Relaxed structures: Al3PAs2

Biaxial strain was applied to Al3PAs2 in the (110) plane. Positive strain is tensile. Indices refer to the conventional cell of the ordered crystal (I-4m2). On the cubic axes of the simpler crystal in which P and As aren't told apart, (110) is of the type {100}. The atoms and the rest of the lattice relaxed, so that the only stress is the imposed one.

Al3PAs2 (I-4m2), relaxed in HSE06 (VASP):
{"group": "I-4m2", "cell": {"a": 3.964, "c": 16.817}, "sites": [["Al", "2a", 0, 0, 0], ["Al", "4e", 0, 0, 0.3295], ["As", "4f", 0, 0.5, 0.0852], ["P", "2d", 0, 0.5, 0.75]]}

Al3PAs2 (I-4m2), -0.8% biaxial strain in the (110) plane, relaxed in r2SCAN (VASP):
{"group": "F222", "cell": {"a": 5.565, "b": 5.652, "c": 16.671}, "sites": [["Al", "4a", 0, 0, 0], ["Al", "8g", 0, 0, 0.3295], ["As", "8h", 0.25, 0.25, 0.5853], ["P", "4c", 0.25, 0.25, 0.25]]}

Al3PAs2 (I-4m2), -0.8% biaxial strain in the (110) plane, relaxed in PBEsol (VASP):
{"group": "F222", "cell": {"a": 5.569, "b": 5.659, "c": 16.669}, "sites": [["Al", "4a", 0, 0, 0], ["Al", "8g", 0, 0, 0.3293], ["As", "8h", 0.25, 0.25, 0.5854], ["P", "4c", 0.25, 0.25, 0.25]]}

Al3PAs2 (I-4m2), -0.8% biaxial strain in the (110) plane, relaxed in LDA (GPAW):
{"group": "F222", "cell": {"a": 5.528, "b": 5.618, "c": 16.547}, "sites": [["Al", "4a", 0, 0, 0], ["Al", "8g", 0, 0, 0.3295], ["As", "8h", 0.25, 0.25, 0.5853], ["P", "4c", 0.25, 0.25, 0.25]]}

Al3PAs2 (I-4m2), -0.8% biaxial strain in the (110) plane, relaxed in HSE06 (VASP):
{"group": "F222", "cell": {"a": 5.562, "b": 5.649, "c": 16.683}, "sites": [["Al", "4a", 0, 0, 0], ["Al", "8g", 0, 0, 0.3295], ["As", "8h", 0.25, 0.25, 0.5853], ["P", "4c", 0.25, 0.25, 0.25]]}

Al3PAs2 (I-4m2), +0.8% biaxial strain in the (110) plane, relaxed in r2SCAN (VASP):
{"group": "F222", "cell": {"a": 5.567, "b": 5.655, "c": 16.94}, "sites": [["Al", "4a", 0, 0, 0], ["Al", "8g", 0, 0, 0.3296], ["As", "8h", 0.25, 0.25, 0.0852], ["P", "4d", 0.25, 0.25, 0.75]]}

Al3PAs2 (I-4m2), +0.8% biaxial strain in the (110) plane, relaxed in PBEsol (VASP):
{"group": "F222", "cell": {"a": 5.568, "b": 5.659, "c": 16.938}, "sites": [["Al", "4a", 0, 0, 0], ["Al", "8g", 0, 0, 0.3294], ["As", "8h", 0.25, 0.25, 0.0853], ["P", "4d", 0.25, 0.25, 0.75]]}

Al3PAs2 (I-4m2), +0.8% biaxial strain in the (110) plane, relaxed in LDA (GPAW):
{"group": "F222", "cell": {"a": 5.527, "b": 5.618, "c": 16.814}, "sites": [["Al", "4a", 0, 0, 0], ["Al", "8g", 0, 0, 0.3295], ["As", "8h", 0.25, 0.25, 0.0852], ["P", "4d", 0.25, 0.25, 0.75]]}

Al3PAs2 (I-4m2), +0.8% biaxial strain in the (110) plane, relaxed in HSE06 (VASP):
{"group": "F222", "cell": {"a": 5.563, "b": 5.651, "c": 16.952}, "sites": [["Al", "4a", 0, 0, 0], ["Al", "8g", 0, 0, 0.3296], ["As", "8h", 0.25, 0.25, 0.0852], ["P", "4d", 0.25, 0.25, 0.75]]}

Al3PAs2 (I-4m2), +1.6% biaxial strain in the (110) plane, relaxed in r2SCAN (VASP):
{"group": "F222", "cell": {"a": 5.522, "b": 5.7, "c": 17.075}, "sites": [["Al", "4a", 0, 0, 0], ["Al", "8g", 0, 0, 0.3296], ["As", "8h", 0.25, 0.25, 0.0852], ["P", "4d", 0.25, 0.25, 0.75]]}

Al3PAs2 (I-4m2), +1.6% biaxial strain in the (110) plane, relaxed in PBEsol (VASP):
{"group": "F222", "cell": {"a": 5.521, "b": 5.704, "c": 17.072}, "sites": [["Al", "4a", 0, 0, 0], ["Al", "8g", 0, 0, 0.3294], ["As", "8h", 0.25, 0.25, 0.0853], ["P", "4d", 0.25, 0.25, 0.75]]}

Al3PAs2 (I-4m2), +1.6% biaxial strain in the (110) plane, relaxed in LDA (GPAW):
{"group": "F222", "cell": {"a": 5.48, "b": 5.662, "c": 16.947}, "sites": [["Al", "4a", 0, 0, 0], ["Al", "8g", 0, 0, 0.3296], ["As", "8h", 0.25, 0.25, 0.0852], ["P", "4d", 0.25, 0.25, 0.75]]}

Al3PAs2 (I-4m2), +1.6% biaxial strain in the (110) plane, relaxed in HSE06 (VASP):
{"group": "F222", "cell": {"a": 5.519, "b": 5.696, "c": 17.086}, "sites": [["Al", "4a", 0, 0, 0], ["Al", "8g", 0, 0, 0.3296], ["As", "8h", 0.25, 0.25, 0.0852], ["P", "4d", 0.25, 0.25, 0.75]]}

Al3PAs2 (I-4m2), +1.6% biaxial strain in the (110) plane, other dimensions held, relaxed in r2SCAN (VASP):
{"group": "F222", "cell": {"a": 5.61, "b": 5.7, "c": 17.075}, "sites": [["Al", "4a", 0, 0, 0], ["Al", "8g", 0, 0, 0.3296], ["As", "8h", 0.25, 0.25, 0.0852], ["P", "4d", 0.25, 0.25, 0.75]]}

Al3PAs2 (I-4m2), +1.6% biaxial strain in the (110) plane, other dimensions held, relaxed in PBEsol (VASP):
{"group": "F222", "cell": {"a": 5.614, "b": 5.704, "c": 17.072}, "sites": [["Al", "4a", 0, 0, 0], ["Al", "8g", 0, 0, 0.3294], ["As", "8h", 0.25, 0.25, 0.0853], ["P", "4d", 0.25, 0.25, 0.75]]}

Al3PAs2 (I-4m2), +1.6% biaxial strain in the (110) plane, other dimensions held, relaxed in LDA (GPAW):
{"group": "F222", "cell": {"a": 5.573, "b": 5.662, "c": 16.947}, "sites": [["Al", "4a", 0, 0, 0], ["Al", "8g", 0, 0, 0.3296], ["As", "8h", 0.25, 0.25, 0.0852], ["P", "4d", 0.25, 0.25, 0.75]]}

Al3PAs2 (I-4m2), +1.6% biaxial strain in the (110) plane, other dimensions held, relaxed in HSE06 (VASP):
{"group": "F222", "cell": {"a": 5.606, "b": 5.696, "c": 17.086}, "sites": [["Al", "4a", 0, 0, 0], ["Al", "8g", 0, 0, 0.3296], ["As", "8h", 0.25, 0.25, 0.0852], ["P", "4d", 0.25, 0.25, 0.75]]}
